Relaxed structures from a DFT study of Sr on Pb's site in PbZrO3 (Pbam)

They can include metastable forms and reference structures, such as a clean host or a free molecule. Learned potentials proposed many of the starting structures, and made any amorphous part.

A periodic cell (O48Pb15SrZr16), relaxed in r2SCAN:
80
Lattice="-5.9157 0 8.2202 5.9157 0 8.2202 0 11.8259 0" pbc="T T T"
O -0.194 9.018 1.817
O 0.208 2.797 1.886
Zr -1.421 7.388 2.046
Zr 1.42 4.433 2.056
O -0.005 5.907 2.202
O -0.02 11.812 2.431
Pb -1.79 4.474 4.041
Pb 1.142 1.486 4.055
O -1.359 1.82 4.114
O 1.665 4.064 4.11
Pb 1.811 7.383 4.113
O -1.628 7.737 4.104
O 1.323 9.999 4.099
Pb -1.146 10.362 4.073
O -2.932 5.876 5.787
O 2.973 5.905 5.78
O -0.019 11.809 5.794
O 0.035 5.938 6.011
O 2.97 11.812 6.033
Zr -1.524 1.466 6.149
O -3.035 0.065 6.154
Zr 4.392 1.476 6.19
Zr 1.42 4.444 6.162
Zr -1.414 7.375 6.159
Zr -4.385 10.345 6.172
Zr 1.536 10.368 6.153
O 0.163 2.839 6.412
O 3.149 3.106 6.403
O -3.152 8.722 6.391
O 2.76 8.723 6.387
O -0.178 8.992 6.408
O -2.851 3.002 6.542
O -1.168 1.129 8.217
O 4.728 1.164 8.219
Sr -4.481 1.489 8.219
Pb 1.204 1.525 8.22
Pb -1.76 4.36 8.217
Pb 4.167 4.387 8.219
O -4.169 4.801 8.216
O 1.786 4.776 8.217
O -1.782 7.069 8.217
O 4.13 7.054 8.217
Pb -4.161 7.417 8.221
Pb 1.728 7.462 8.218
Pb -1.197 10.289 8.215
Pb 4.696 10.35 8.218
O -4.757 10.706 8.217
O 1.185 10.68 8.216
O -2.847 3.003 9.887
O 0.163 2.84 10.023
O 3.153 3.108 10.033
O -3.148 8.727 10.046
O 2.767 8.729 10.043
O -0.175 8.991 10.026
Zr 4.393 1.476 10.246
O -3.041 0.072 10.284
Zr -1.524 1.464 10.285
Zr 1.418 4.446 10.273
Zr -1.415 7.376 10.276
Zr -4.386 10.345 10.261
Zr 1.536 10.366 10.28
O 0.029 5.933 10.425
O 2.965 11.819 10.401
O -2.931 5.876 10.645
O -0.02 11.808 10.641
O 2.968 5.91 10.653
O -1.358 1.821 12.32
O 1.663 4.064 12.323
Pb 1.81 7.382 12.328
O -1.629 7.739 12.33
O 1.324 10.003 12.335
Pb 1.139 1.483 12.378
Pb -1.787 4.476 12.392
Pb -1.144 10.357 12.366
O -0.017 11.814 14.003
O -0.004 5.91 14.226
Zr 1.418 4.434 14.378
Zr -1.422 7.387 14.389
O 0.202 2.802 14.552
O -0.199 9.021 14.615

A periodic cell (O48Pb15SrZr16, charge +2), relaxed in r2SCAN:
80
Lattice="-5.9157 0 8.2202 5.9157 0 8.2202 0 11.8259 0" pbc="T T T"
O -0.244 2.476 0.941
O -0.17 8.986 1.786
Zr -1.403 7.352 2.048
O -0.113 5.731 2.126
O -0.027 0.014 2.458
O -1.27 1.93 4.131
O 1.417 3.985 4.059
Pb -1.771 4.534 4.055
O -1.58 7.69 4.101
O 1.358 10.036 4.132
Pb 1.275 1.375 4.207
Pb 1.822 7.495 4.24
Pb -1.1 10.252 4.188
O -2.955 5.907 5.813
O 2.938 5.919 5.754
O 0.001 11.813 5.79
O -3.012 0.085 6.101
O 2.922 0.107 6.136
Zr 1.422 4.428 6.13
O 0.001 5.898 6.057
Zr -4.37 10.356 6.149
Zr -1.465 1.479 6.159
Zr -1.412 7.364 6.181
Zr 1.559 10.379 6.227
O 3.212 3.168 6.304
O -0.174 9.015 6.34
O 0.222 2.783 6.448
O 2.77 8.728 6.354
O -3.103 8.766 6.396
O -2.807 3.019 6.513
Sr -4.257 1.398 8.087
O -1.235 1.139 8.226
Pb -1.731 4.39 8.178
O 1.731 4.742 8.219
O -4.157 4.821 8.216
O -1.771 7.06 8.235
O 4.121 7.097 8.216
Pb -4.149 7.497 8.204
Pb -1.236 10.298 8.229
Pb 4.786 10.25 8.239
O -4.706 10.708 8.221
O 1.156 10.682 8.234
Pb 1.204 1.524 8.291
O 4.899 1.461 8.344
Pb 4.159 4.425 8.286
Pb 1.73 7.384 8.266
O -3.032 2.916 9.88
O -3.136 8.755 10.044
O -0.19 9.003 10.034
O 0.098 2.858 10.06
O 3.12 3.081 10.123
O 2.763 8.71 10.095
O -3.001 0.03 10.328
Zr -1.547 1.488 10.284
Zr 1.398 4.448 10.282
Zr -4.321 4.568 10.318
Zr -1.416 7.404 10.293
Zr 1.501 10.327 10.287
Zr -4.384 10.371 10.283
Zr 4.292 1.385 10.446
O 2.892 11.822 10.365
O 0.034 5.973 10.457
O 2.94 5.926 10.607
O -0.055 11.816 10.629
O -2.948 5.896 10.662
O -1.389 1.796 12.338
O 1.619 4.092 12.334
Pb 1.815 7.374 12.273
O -1.634 7.766 12.346
O 1.277 10.002 12.343
Pb -1.15 10.415 12.318
Pb 1.154 1.564 12.393
Pb -1.604 4.523 12.585
O -0.046 11.8 14.09
O -0.105 5.812 14.177
Zr -1.476 1.518 14.345
Zr 1.453 4.45 14.408
Zr -1.42 7.403 14.403
O 0.255 2.772 14.463
O -0.14 8.965 14.711

A periodic cell (O48Pb15SrZr16, charge -2), relaxed in r2SCAN:
80
Lattice="-5.9157 0 8.2202 5.9157 0 8.2202 0 11.8259 0" pbc="T T T"
O -0.202 9.001 1.698
O 0.176 2.796 1.979
Zr -1.42 7.353 2.029
Zr 1.422 4.46 2.07
O 0.011 5.885 2.172
O -0.016 11.808 2.438
Pb 1.133 1.469 4.023
O 1.246 10.005 4.045
O -1.379 1.789 4.136
O 1.684 4.062 4.11
Pb -1.802 4.496 4.078
O -1.403 7.595 4.062
Pb -1.115 10.344 4.096
Pb 1.648 7.61 4.175
O 2.978 5.9 5.772
O -0.004 11.794 5.783
O -2.865 5.78 5.878
O 2.924 0.027 6.016
O -3.136 8.663 6.003
Zr 1.434 4.45 6.146
O 0.03 5.904 6.12
Zr -1.437 7.353 6.121
O 2.798 8.715 6.115
O -3.031 0.026 6.169
Zr -1.517 1.437 6.177
Zr 4.384 1.46 6.166
Zr 1.529 10.362 6.158
O -0.148 8.973 6.266
Zr -4.409 10.344 6.325
O 0.202 2.812 6.42
O 3.197 3.142 6.356
O -2.823 2.962 6.514
O -1.151 1.114 8.215
O 4.654 1.267 8.213
Pb 1.189 1.521 8.234
Sr -4.523 1.662 8.23
Pb 4.177 4.383 8.249
O -4.288 4.455 8.226
O 1.828 4.791 8.202
O 4.028 7.045 8.215
O -1.671 7.506 8.219
Pb -4.146 7.818 8.219
Pb -1.354 10.065 8.209
Pb 4.619 10.438 8.228
O 1.352 10.533 8.211
O -5.025 11.103 8.219
Pb -1.834 4.314 8.281
Pb 1.636 7.323 8.303
O -2.873 2.897 9.896
O 0.097 2.904 9.945
O 3.069 3.028 10.019
O -0.236 9.07 10.127
Zr -4.39 10.331 10.118
O 0.168 6.034 10.211
O 2.699 8.622 10.226
Zr -1.507 1.429 10.276
Zr 4.383 1.471 10.271
Zr 1.435 4.431 10.292
Zr -1.442 7.338 10.334
Zr 1.526 10.364 10.268
O -2.947 11.767 10.258
O 3.02 11.746 10.405
O -2.779 5.72 10.49
O -3.149 8.61 10.501
O 0.064 0.025 10.626
O 3.063 5.797 10.584
O -1.368 1.804 12.298
O 1.649 4.08 12.32
Pb 1.709 7.601 12.315
Pb -1.13 10.283 12.278
O -1.242 7.604 12.365
O 1.252 9.983 12.376
Pb 1.163 1.449 12.496
Pb -1.768 4.461 12.478
O -0.054 11.779 13.984
O -0.104 5.779 14.303
O 0.242 2.738 14.447
Zr 1.415 4.465 14.4
Zr -1.433 7.371 14.408
O -0.15 8.963 14.77

A periodic cell (O48Pb15SrZr16, charge -1, atomic moments summing to 0.6 μB), relaxed in r2SCAN:
80
Lattice="-5.9157 0 8.2202 5.9157 0 8.2202 0 11.8259 0" pbc="T T T"
O -0.206 9.013 1.737
O 0.173 2.802 1.951
Zr -1.409 7.359 2.039
Zr 1.416 4.448 2.068
O 0.038 5.925 2.211
O -0.005 11.805 2.444
Pb 1.143 1.477 4.048
O -1.382 1.794 4.127
O 1.683 4.055 4.118
Pb -1.793 4.492 4.093
Pb 1.819 7.53 4.131
O -1.555 7.653 4.077
O 1.275 9.993 4.074
Pb -1.133 10.362 4.104
O -2.89 5.807 5.849
O 2.986 5.873 5.813
O -0.019 11.788 5.784
O 2.929 0.013 6.032
O -3.036 0.041 6.134
O 0.024 5.912 6.053
Zr -1.419 7.364 6.148
O -3.152 8.69 6.119
Zr 1.538 10.356 6.146
Zr -1.519 1.448 6.166
Zr 4.384 1.458 6.176
Zr 1.423 4.447 6.156
Zr -4.414 10.354 6.231
O 2.772 8.703 6.262
O -0.179 8.994 6.341
O 0.185 2.811 6.419
O 3.168 3.106 6.392
O -2.828 2.974 6.526
O -1.161 1.072 8.214
O 4.707 1.209 8.213
Pb 1.204 1.531 8.228
Sr -4.508 1.604 8.23
Pb 4.155 4.371 8.236
O -4.262 4.549 8.222
O 1.801 4.792 8.211
O 4.072 7.041 8.222
O -1.749 7.318 8.216
Pb -4.183 7.692 8.209
Pb -1.208 10.218 8.212
Pb 4.662 10.411 8.223
O 1.222 10.599 8.212
O -4.899 10.98 8.211
Pb -1.834 4.347 8.264
Pb 1.703 7.375 8.255
O -2.878 2.919 9.886
O 0.109 2.879 9.967
O 3.076 3.022 9.988
O 2.711 8.647 10.147
O -0.226 9.046 10.093
Zr -4.394 10.335 10.187
Zr -1.513 1.448 10.28
Zr 4.391 1.473 10.262
Zr 1.431 4.432 10.29
O 0.131 6.001 10.317
Zr -1.417 7.343 10.295
Zr 1.543 10.365 10.277
O -2.964 11.793 10.295
O -3.15 8.658 10.367
O 3.016 11.752 10.386
O -2.826 5.759 10.538
O 3.053 5.809 10.601
O 0.025 11.82 10.629
Pb -1.149 10.326 12.243
O -1.373 1.802 12.307
O 1.669 4.054 12.32
Pb 1.822 7.53 12.314
O 1.279 9.989 12.348
Pb -1.779 4.47 12.449
O -1.497 7.635 12.358
Pb 1.159 1.491 12.467
O -0.054 11.77 13.974
O -0.058 5.831 14.248
Zr 1.413 4.453 14.393
Zr -1.417 7.372 14.407
O 0.236 2.742 14.466
O -0.149 8.963 14.733

A periodic cell (O48Pb15SrZr16), relaxed in r2SCAN:
80
Lattice="-5.9157 0 8.2202 5.9157 0 8.2202 0 11.8259 0" pbc="T T T"
O -0.141 8.956 1.771
O 0.234 2.772 1.85
Zr 1.419 4.441 2.059
Zr -1.425 7.37 2.062
O -0.044 5.862 2.212
O -0.067 11.776 2.419
Sr 1.315 1.453 4.1
O -1.375 1.82 4.104
O 1.673 4.002 4.101
Pb -1.81 4.378 4.061
Pb 1.814 7.39 4.127
O -1.635 7.745 4.106
O 1.304 10.012 4.106
Pb -1.18 10.409 4.12
O -2.972 5.932 5.805
O 2.947 5.925 5.773
O -0.042 11.793 5.786
O 2.857 0.101 5.921
O -2.974 0.013 6.011
O 0.006 5.902 6.004
Zr -1.526 1.47 6.138
Zr 1.429 4.434 6.144
Zr -1.412 7.363 6.149
Zr 4.387 1.472 6.162
Zr -4.378 10.368 6.157
Zr 1.525 10.372 6.157
O 0.217 2.791 6.358
O -2.761 3.108 6.391
O 3.147 3.096 6.396
O -3.13 8.753 6.408
O 2.793 8.767 6.407
O -0.16 8.977 6.438
O -1.183 1.171 8.217
O 4.72 1.16 8.215
Pb -4.711 1.534 8.209
Pb 1.219 1.531 8.204
Pb -1.749 4.387 8.202
Pb 4.174 4.372 8.211
O -4.139 4.748 8.224
O 1.774 4.734 8.211
O -1.779 7.043 8.214
O 4.141 7.04 8.213
Pb -4.157 7.459 8.213
Pb 1.761 7.466 8.218
Pb -1.196 10.271 8.19
Pb 4.719 10.262 8.24
O -4.729 10.704 8.218
O 1.185 10.724 8.213
O -2.735 3.127 10.05
O -3.103 8.787 10.018
O 2.823 8.792 9.987
O -0.141 8.962 9.979
O 0.229 2.775 10.094
O 3.197 3.143 10.075
Zr -1.542 1.461 10.257
Zr 4.391 1.454 10.288
Zr 1.421 4.453 10.264
Zr -1.424 7.385 10.27
Zr -4.395 10.364 10.276
Zr 1.53 10.356 10.274
O 2.877 0.067 10.436
O -0.052 5.865 10.41
O -3.09 0.126 10.502
O 2.907 5.958 10.635
O -3.002 5.947 10.66
O -0.066 11.785 10.654
Pb 1.164 1.477 12.262
O -1.394 1.837 12.32
O 1.639 4.082 12.324
Pb -1.789 4.441 12.29
O -1.623 7.75 12.324
O 1.305 9.991 12.325
Pb 1.8 7.355 12.374
Pb -1.163 10.367 12.357
O -0.037 11.807 14.005
O 0.012 5.918 14.23
Zr 1.43 4.437 14.38
Zr -1.414 7.372 14.381
O 0.177 2.826 14.608
O -0.172 8.991 14.639

A periodic cell (O48Pb15SrZr16, charge +2), relaxed in r2SCAN:
80
Lattice="-5.9157 0 8.2202 5.9157 0 8.2202 0 11.8259 0" pbc="T T T"
O 0.156 2.829 1.685
O -0.226 9.154 1.869
Zr 1.403 4.427 2.04
Zr -1.4 7.424 2.059
O 0.01 5.936 2.188
O -0.415 0.474 3.205
O -1.133 1.567 3.97
O 1.665 4.004 4.081
Pb -1.822 4.58 4.061
O -1.613 7.69 4.107
O 1.27 10.138 4.074
Pb 1.805 7.293 4.168
Sr 1.534 1.478 4.275
Pb -1.217 10.255 4.323
O -2.936 5.887 5.759
O 2.976 5.878 5.779
O 0.017 5.893 5.914
O -0.024 11.774 5.929
O 2.917 0.057 5.973
O -2.948 11.813 5.995
Zr 1.559 10.359 6.147
Zr -1.485 1.422 6.219
Zr 4.434 1.47 6.172
Zr 1.416 4.408 6.151
Zr -1.409 7.337 6.165
Zr -4.378 10.366 6.194
O 0.202 2.77 6.344
O -2.757 3.044 6.308
O 3.113 3.032 6.404
O -3.133 8.728 6.377
O 2.788 8.726 6.354
O -0.176 8.98 6.367
Pb 4.165 4.524 8.131
Pb -4.161 7.325 8.136
O 4.795 1.002 8.204
O -1.244 1.165 8.223
Pb 1.198 1.484 8.235
Pb -4.598 1.558 8.183
Pb -1.744 4.344 8.198
O -4.096 4.762 8.189
O 1.755 4.791 8.191
O -1.784 7.009 8.203
O 4.151 7.103 8.217
Pb 1.753 7.474 8.237
Pb 4.667 10.239 8.161
Pb -1.147 10.25 8.2
O 1.213 10.637 8.213
O -4.782 10.752 8.26
O -2.774 3.106 10.024
O 3.117 3.162 10.007
O -3.075 8.783 9.999
O -0.144 8.967 10.015
Zr 4.292 1.583 10.067
O 0.171 2.794 10.078
O 2.787 8.751 10.062
O 2.856 0.125 10.316
Zr -1.584 1.434 10.279
Zr 1.393 4.452 10.251
Zr -1.411 7.363 10.271
Zr -4.315 10.243 10.261
Zr 1.546 10.37 10.279
O -0.011 5.908 10.398
O -3.222 0.172 10.463
O 2.973 5.938 10.641
O -0.075 11.794 10.624
O -2.987 5.93 10.658
Pb 1.165 1.448 12.266
O -1.493 1.796 12.325
O 1.613 4.093 12.298
Pb -1.806 4.449 12.263
Pb 1.801 7.418 12.295
O -1.593 7.719 12.318
O 1.335 10.015 12.335
Pb -1.116 10.333 12.356
O -0.003 11.811 13.966
Zr 1.435 4.415 14.336
O 0.035 5.918 14.317
Zr -1.404 7.373 14.352
O 0.178 2.81 14.599
O -0.174 9.006 14.606

A periodic cell (O48Pb15SrZr16, charge -2), relaxed in r2SCAN:
80
Lattice="-5.9157 0 8.2202 5.9157 0 8.2202 0 11.8259 0" pbc="T T T"
O -0.122 8.955 1.779
O 0.262 2.729 1.872
O -0.215 5.69 1.933
Zr 1.416 4.473 2.035
Zr -1.469 7.396 2.245
O -0.068 11.77 2.468
Sr 1.314 1.542 4.113
O -1.316 1.845 4.111
O 1.547 4.159 4.11
Pb -1.797 4.263 4.098
O -0.624 7.31 4.112
Pb 1.773 7.458 4.115
O 1.316 9.995 4.109
Pb -1.134 10.441 4.114
O -0.066 11.769 5.758
O 2.839 0.135 5.881
O -3.058 5.971 5.92
O 2.819 6.027 5.939
O -3.009 0.059 6.01
Zr -1.471 7.396 5.982
O 3.153 3.105 6.144
Zr -1.523 1.483 6.16
Zr 4.383 1.479 6.191
O -2.723 3.136 6.233
Zr 1.409 4.476 6.192
Zr -4.391 10.386 6.18
Zr 1.534 10.39 6.168
O 0.258 2.734 6.345
O -0.2 5.707 6.296
O 2.877 8.853 6.446
O -0.128 8.959 6.438
O -3.049 8.863 6.511
Pb -1.619 4.63 8.126
O -1.196 1.211 8.221
O 4.716 1.21 8.219
Pb -4.678 1.598 8.216
Pb 1.229 1.592 8.22
O -4.154 4.556 8.205
O 1.774 4.553 8.235
O -1.767 7.077 8.193
O 4.149 7.074 8.248
Pb 1.818 7.466 8.193
Pb -1.221 10.166 8.176
O -4.703 10.762 8.236
O 1.218 10.757 8.205
Pb 4.307 4.626 8.323
Pb -4.094 7.459 8.264
Pb 4.697 10.163 8.266
O -0.099 8.927 9.945
O 2.868 8.862 9.935
O -3.03 8.867 9.994
O 0.261 2.725 10.102
O 3.208 3.148 10.215
O -0.203 5.704 10.181
Zr -1.534 1.488 10.252
Zr 4.397 1.48 10.279
O -2.763 3.111 10.274
Zr 1.414 4.469 10.28
Zr -1.386 7.358 10.294
Zr -4.381 10.394 10.273
Zr 1.526 10.39 10.261
O 2.905 0.064 10.432
O 2.856 5.975 10.525
O -3.116 6.051 10.482
O -3.078 0.14 10.557
O -0.098 11.745 10.643
Pb 1.162 1.558 12.333
O -1.286 1.849 12.329
O 1.566 4.08 12.329
Pb 1.875 7.473 12.331
O -1.553 7.673 12.33
O 1.316 10.014 12.33
Pb -1.144 10.395 12.327
Pb -1.856 4.299 12.361
O -0.101 11.745 14.015
Zr 1.417 4.468 14.379
Zr -1.387 7.356 14.369
O -0.205 5.701 14.463
O 0.256 2.726 14.552
O -0.102 8.927 14.717

A periodic cell (O48Pb15SrZr16, charge -1, atomic moments summing to 0.5 μB), relaxed in r2SCAN:
80
Lattice="-5.9157 0 8.2202 5.9157 0 8.2202 0 11.8259 0" pbc="T T T"
O -0.085 8.924 1.7
O 0.278 2.728 1.884
Zr 1.424 4.444 2.053
O -0.113 5.785 2.065
Zr -1.446 7.38 2.11
O -0.085 11.743 2.441
Sr 1.294 1.496 4.11
O -1.337 1.833 4.112
O 1.631 4.061 4.109
Pb -1.802 4.354 4.107
Pb 1.739 7.396 4.109
O -1.072 7.637 4.115
O 1.306 9.986 4.112
Pb -1.149 10.386 4.106
O -3.043 5.998 5.801
O 2.845 6.009 5.835
O -0.088 11.737 5.785
O 2.809 0.16 5.913
O -3.038 0.093 6.008
Zr -1.519 1.475 6.147
Zr -1.426 7.375 6.12
Zr 4.39 1.466 6.184
Zr 1.427 4.44 6.172
O -0.104 5.783 6.155
Zr -4.37 10.379 6.168
Zr 1.534 10.377 6.167
O 0.284 2.724 6.333
O -2.697 3.162 6.302
O 3.222 3.16 6.279
O 2.882 8.849 6.454
O -3.022 8.853 6.459
O -0.076 8.919 6.532
O -1.187 1.219 8.218
O 4.726 1.219 8.223
Pb -4.677 1.53 8.214
Pb 1.236 1.532 8.232
Pb -1.679 4.453 8.231
Pb 4.249 4.475 8.219
O -4.105 4.67 8.217
O 1.809 4.659 8.223
O -1.782 7.016 8.221
O 4.137 7.013 8.219
Pb 1.776 7.474 8.178
Pb -1.184 10.223 8.221
Pb 4.717 10.209 8.221
O -4.691 10.764 8.223
O 1.219 10.768 8.216
Pb -4.144 7.469 8.259
O 2.904 8.871 9.936
O -3.039 8.85 9.986
O -0.079 8.905 9.963
O 0.263 2.741 10.115
O -2.704 3.155 10.145
O 3.213 3.156 10.152
Zr -1.53 1.466 10.26
Zr 4.395 1.478 10.294
Zr 1.437 4.455 10.271
O -0.141 5.756 10.266
Zr -1.413 7.357 10.289
Zr -4.386 10.375 10.27
Zr 1.548 10.379 10.273
O 2.88 0.089 10.436
O -3.107 0.158 10.528
O -3.076 6.013 10.596
O 2.873 5.987 10.634
O -0.114 11.735 10.598
Pb 1.179 1.566 12.332
O -1.342 1.833 12.33
O 1.617 4.061 12.332
Pb -1.812 4.35 12.346
Pb 1.721 7.411 12.341
O -1.634 7.73 12.329
O 1.262 10.04 12.329
Pb -1.155 10.393 12.328
O -0.114 11.735 14.056
Zr 1.438 4.454 14.39
O -0.168 5.718 14.424
Zr -1.403 7.351 14.368
O 0.272 2.735 14.544
O -0.08 8.903 14.7

A periodic cell (O48Pb15SrZr16, charge +2), relaxed in r2SCAN:
80
Lattice="-5.9157 0 8.2202 5.9157 0 8.2202 0 11.8259 0" pbc="T T T"
O 0.124 2.903 1.758
O -0.231 9.053 1.815
Zr 1.43 4.445 2.069
Zr -1.377 7.368 2.079
O 0.208 6.091 2.175
O -0.006 0.092 2.491
Pb 1.802 7.424 3.958
Pb -1.208 10.394 4.014
Sr 1.409 1.487 4.131
O -1.417 2.33 4.082
O 1.692 4.007 4.098
O -1.647 7.785 4.09
O 1.313 10.009 4.097
Pb -1.979 4.432 4.453
O -0.364 5.555 5.647
O -0.109 0.004 5.697
O -3.062 5.938 5.727
O 2.823 5.992 5.81
O -3.06 0.141 5.907
O 2.786 0.152 5.971
Zr 1.401 4.435 6.146
Zr -1.478 7.432 6.113
Zr 1.506 10.37 6.13
Zr -1.475 1.466 6.191
Zr 4.362 1.455 6.174
Zr 4.435 7.413 6.167
Zr -4.388 10.381 6.163
O -2.664 3.26 6.319
O 0.276 2.738 6.399
O 3.137 3.14 6.395
O -3.09 8.774 6.368
O -0.115 8.906 6.414
O 2.854 8.868 6.425
O 4.71 1.147 8.232
O -1.274 1.182 8.195
Pb 4.141 4.393 8.236
O -4.147 4.776 8.209
O 1.71 4.849 8.21
O -1.728 7.06 8.187
Pb 1.713 7.495 8.193
Pb -1.191 10.256 8.231
Pb 4.703 10.283 8.17
O -4.724 10.727 8.216
O 1.179 10.678 8.214
Pb -4.696 1.54 8.259
Pb 1.283 1.556 8.259
Pb -1.742 4.377 8.287
O 4.081 7.051 8.266
Pb -4.177 7.444 8.265
O 2.973 2.95 9.829
O 0.092 2.917 10.046
O -2.857 3.036 10
O 2.669 8.615 10.115
O -3.173 8.723 10.073
O -0.23 9.064 10.054
Zr -1.532 1.477 10.285
Zr 4.398 1.528 10.267
Zr 1.442 4.393 10.281
Zr -1.368 7.347 10.261
Zr -4.401 10.395 10.279
Zr 1.545 10.391 10.27
O 0.222 6.06 10.424
O -3.013 0.049 10.499
O 3.009 11.806 10.521
O 0.001 0.02 10.617
O -2.851 5.865 10.607
O 3.313 5.566 10.863
O -1.513 1.836 12.338
Pb 1.727 7.502 12.256
O -1.583 7.728 12.323
O 1.293 9.996 12.328
Pb -1.183 10.337 12.256
Pb 1.221 1.431 12.437
O 1.663 4.023 12.362
Pb -1.813 4.428 12.401
O -0.081 11.78 14.017
O -0.134 5.853 14.282
Zr 1.305 4.475 14.442
O 0.207 2.765 14.578
O -0.125 8.949 14.671

A periodic cell (O96Pb31SrZr32), relaxed in r2SCAN:
160
Lattice="0 11.8259 -8.2202 0 -11.8259 -8.2202 -11.8314 0 -8.2202" pbc="T T T"
O -8.98 0.101 -22.353
O -10.527 -1.831 -20.55
Sr -10.527 1.465 -20.551
O -10.166 3.991 -20.55
O -5.957 -0.014 -18.882
O -8.976 0.095 -18.747
Zr -10.42 -7.376 -18.498
Zr -10.319 -1.453 -18.501
Zr -7.458 1.467 -18.486
Zr -10.416 4.444 -18.508
O -11.648 -9.006 -18.269
O -9.063 -3.069 -18.254
O -11.619 2.791 -18.288
O -5.73 2.808 -18.267
O -6.113 -2.822 -18.246
O -8.688 3.096 -18.248
Pb -10.098 -4.372 -16.453
Pb -10.628 -10.288 -16.446
Pb -7.672 -7.439 -16.444
O -10.067 -7.062 -16.434
O -7.71 -4.774 -16.439
Pb -7.131 -1.546 -16.422
O -10.651 -1.118 -16.442
O -4.753 -1.134 -16.442
O -7.113 1.131 -16.438
O -1.179 1.156 -16.444
Pb -10.628 1.539 -16.439
Pb -4.699 1.524 -16.43
Pb -7.673 4.388 -16.44
O -10.066 4.767 -16.447
O -7.71 7.054 -16.442
Pb -10.099 7.454 -16.427
O -11.613 -9.04 -14.59
O -8.682 -8.724 -14.627
O -9.078 -3.093 -14.633
O -3.152 -3.088 -14.633
O -6.12 -2.818 -14.637
O -11.644 2.817 -14.615
O -5.724 2.81 -14.634
O -8.681 3.107 -14.625
O -2.761 3.111 -14.637
O -9.058 8.761 -14.629
Zr -7.457 -10.361 -14.395
Zr -10.416 -7.383 -14.374
Zr -4.5 -7.377 -14.383
Zr -7.351 -4.45 -14.38
Zr -10.306 -1.462 -14.383
Zr -4.385 -1.462 -14.381
Zr -7.46 1.468 -14.378
Zr -1.527 1.466 -14.361
Zr -4.497 4.445 -14.385
Zr -10.42 4.45 -14.384
Zr -7.344 7.378 -14.384
Zr -10.319 10.373 -14.38
O -5.929 -5.916 -14.236
O -8.885 0.004 -14.222
O -2.986 0.017 -14.249
O -5.927 5.907 -14.238
O -8.887 -5.913 -13.99
O -2.97 -5.909 -14.005
O -5.931 -0.003 -14.005
O -0.041 -0.026 -14.002
O -8.892 5.927 -14.011
O -2.972 5.92 -14.003
Pb -4.775 -10.354 -12.333
O -7.314 -9.979 -12.33
O -4.29 -7.756 -12.331
Pb -7.712 -7.383 -12.337
Pb -1.806 -7.375 -12.333
Pb -10.044 -4.435 -12.329
Pb -4.114 -4.44 -12.33
O -7.555 -4.066 -12.33
O -1.638 -4.082 -12.331
O -10.521 -1.838 -12.331
O -4.6 -1.836 -12.33
Pb -7.084 -1.46 -12.331
Pb -1.174 -1.422 -12.327
Pb -10.697 1.478 -12.331
Pb -4.749 1.46 -12.331
O -7.247 1.846 -12.331
O -1.396 1.833 -12.331
O -10.201 4.084 -12.331
O -4.292 4.067 -12.331
Pb -7.729 4.448 -12.33
Pb -1.814 4.419 -12.333
Pb -10.04 7.392 -12.329
Pb -4.118 7.372 -12.33
O -7.551 7.747 -12.331
O -4.612 9.991 -12.33
Pb -7.086 10.35 -12.327
O -8.886 -5.916 -10.67
O -2.968 -5.912 -10.657
O -5.93 -0.002 -10.655
O -0.038 -0.023 -10.66
O -8.89 5.925 -10.65
O -2.97 5.918 -10.658
O -0.008 5.908 -10.452
O -5.925 -5.911 -10.423
O -0.009 -5.91 -10.432
O -8.884 0.003 -10.44
O -2.981 0.012 -10.414
O -5.926 5.909 -10.423
Zr -1.549 -10.357 -10.276
Zr -4.502 -7.378 -10.279
Zr -7.352 -4.451 -10.281
Zr -1.428 -4.441 -10.278
Zr -10.307 -1.461 -10.278
Zr -4.385 -1.461 -10.279
Zr -7.461 1.469 -10.283
Zr -1.527 1.466 -10.3
Zr -4.498 4.445 -10.277
Zr -7.344 7.377 -10.277
Zr -1.427 7.378 -10.279
Zr -4.391 10.358 -10.278
O -2.776 -8.726 -10.028
O -9.082 -3.096 -10.031
O -3.158 -3.093 -10.029
O -6.123 -2.815 -10.024
O -0.186 -2.828 -10.01
O -5.728 2.813 -10.026
O -8.685 3.104 -10.037
O -2.765 3.106 -10.022
O -3.158 8.736 -10.034
O -0.2 9.009 -10.021
Pb -1.755 -7.447 -8.221
O -4.145 -7.051 -8.223
O -1.787 -4.779 -8.218
Pb -4.174 -4.387 -8.217
Pb -7.13 -1.548 -8.236
Pb -1.218 -1.515 -8.232
O -10.649 -1.115 -8.22
O -4.752 -1.134 -8.22
O -7.114 1.133 -8.222
O -1.18 1.153 -8.217
Pb -4.7 1.525 -8.232
Pb -1.754 4.38 -8.221
O -4.145 4.775 -8.219
O -1.788 7.047 -8.223
Pb -4.173 7.44 -8.221
Pb -1.216 10.311 -8.208
O -3.153 -3.086 -6.409
O -6.107 -2.826 -6.418
O -0.197 -2.82 -6.42
O -5.725 2.805 -6.392
O -2.773 3.103 -6.413
O -0.179 8.993 -6.434
Zr -1.427 -4.449 -6.162
Zr -4.391 -1.468 -6.163
Zr -1.549 1.468 -6.166
Zr -1.427 7.385 -6.163
O -0.009 -5.921 -5.989
O -2.99 0.018 -6.011
O -0.011 5.913 -6.009
O -5.959 -0.015 -5.78
O -0.019 -0.005 -5.784
O -1.638 -4.066 -4.11
Pb -1.171 -1.465 -4.109
O -1.344 1.84 -4.111
O -0.018 -0.003 -2.437
O -2.989 0.016 -2.209
